Orthorhombic Rb2ZnGe from first principles

The starting structure is a calculated one from the Alexandria database (agm002246556).

How was it computed?
The geometry is from r2SCAN (our DFT code, 500 eV cutoff) under symmetry constraints. Single-point runs followed with the hybrid HSE06 (VASP). Values from PBEsol (our DFT code) and the machine-learned potential PET-OMAD-S+D3(BJ) follow a separate relaxation.

Computing times, on virtual CPUs of a shared AMD EPYC server
Method | k-points | One run
r2SCAN (our DFT code) | 4×4×4 | 52 s on 1 CPU
r2SCAN (GPAW) | 4×4×4 | not given
PBEsol (our DFT code) | 4×4×4 | 21 s on 1 CPU
r2SCAN+SOC (our DFT code) | 4×4×4 | 60 s on 2 CPUs
HSE03 (our DFT code) | 2×2×2 | 43 s on 1 CPU
HSE06 (our DFT code) | 2×2×2 | 34 s on 1 CPU
HSE06 (VASP) | 2×2×2 | not given
PET-OMAD-S+D3(BJ) | n/a | under 1 s on 1 CPU
One run is the wall time to compute the 8-atom cell from scratch, at fixed geometry with those k-points, plus any analysis of its bands, orbitals and charges, which differs between methods.

Where are the atoms?
The crystal is orthorhombic (Cmcm). Its primitive cell in POSCAR format:
Rb2ZnGe
1.0
5.482 -3.9504 0
5.482 3.9504 0
0 0 6.3965
Zn Ge Rb
2 2 4
Direct
0 0 0
0 0 0.5
0.2265 0.7735 0.25
0.7735 0.2265 0.75
0.8139 0.5196 0.25
0.1861 0.4804 0.75
0.5196 0.8139 0.75
0.4804 0.1861 0.25

What does the calculation predict?
Property | Method and value
Band gap (eV) | r2SCAN gives 0.70, PBEsol gives 0.40, HSE06 gives 0.79
Formation energy (eV/atom) | r2SCAN gives −0.182, PBEsol gives −0.094, PET-OMAD-S+D3(BJ) gives −0.107
Volume per atom (Å³) | r2SCAN gives 34.63, PBEsol gives 33.52, PET-OMAD-S+D3(BJ) gives 31.13
Bulk modulus (GPa) | PBEsol gives 16, PET-OMAD-S+D3(BJ) gives 18
Harmonic-mean electron mass (m_e) | r2SCAN gives 0.351, PBEsol gives 0.213
Harmonic-mean hole mass (m_e) | r2SCAN gives 1.31, PBEsol gives 1.24
Shear modulus (GPa) | PBEsol gives 7, PET-OMAD-S+D3(BJ) gives 10

In r2SCAN the gap is indirect; the valence edge is mainly Ge p.

What is known of its stability?
At 0 K, PBEsol finds no imaginary vibration at the zone centre.